Relaxed structures: LaCuOSe

Films of LaCuOSe with (100) faces were cut to different thicknesses. Each has the bulk's composition, and bare surfaces. The in-plane lattice was held at the bulk's, and all atoms relaxed.

LaCuOSe (P4/nmm), relaxed in PBEsol (Quantum ESPRESSO):
{"group": "P4/nmm", "origin": 2, "cell": {"a": 4.017, "c": 8.624}, "sites": [["Cu", "2b", 0.25, 0.75, 0.5], ["La", "2c", 0.25, 0.25, 0.8568], ["O", "2a", 0.25, 0.75, 0], ["Se", "2c", 0.25, 0.25, 0.3311]]}

The (100) surface of LaCuOSe (P4/nmm), 8.0 Å film, relaxed in PBEsol (Quantum ESPRESSO):
16
Lattice="4.0178 0 0 0 8.6251 0 0 0 19.0252" pbc="T T F"
Se 0 3.122 6.418
O 2.009 8.23 6.445
La 0 7.191 6.675
Cu 2.009 4.121 7.1
La 2.009 1.137 8.288
O 0 8.556 8.466
Cu 0 4.314 8.618
Se 2.009 5.938 8.67
Se 0 2.687 10.355
Cu 2.009 4.311 10.407
O 2.009 0.069 10.559
La 0 7.488 10.737
Cu 0 4.504 11.925
La 2.009 1.434 12.35
O 0 0.395 12.58
Se 2.009 5.503 12.608
